Relaxed structures: Li2GeO3

In Li2GeO3, every Li atom was replaced by Na or Ag. Each began in the structure of Li2GeO3, and the atoms and the lattice relaxed within its symmetry.

Na2GeO3 (Cmc21), relaxed in PBEsol (Quantum ESPRESSO):
{"group": "Cmc2_1", "cell": {"a": 10.884, "b": 6.262, "c": 4.912}, "sites": [["Ge", "4a", 0, 0.1638, 0.9931], ["Na", "8b", 0.1672, 0.3395, 0.5282], ["O", "4a", 0, 0.1058, 0.6269], ["O", "8b", 0.1369, 0.2959, 0.0527]]}
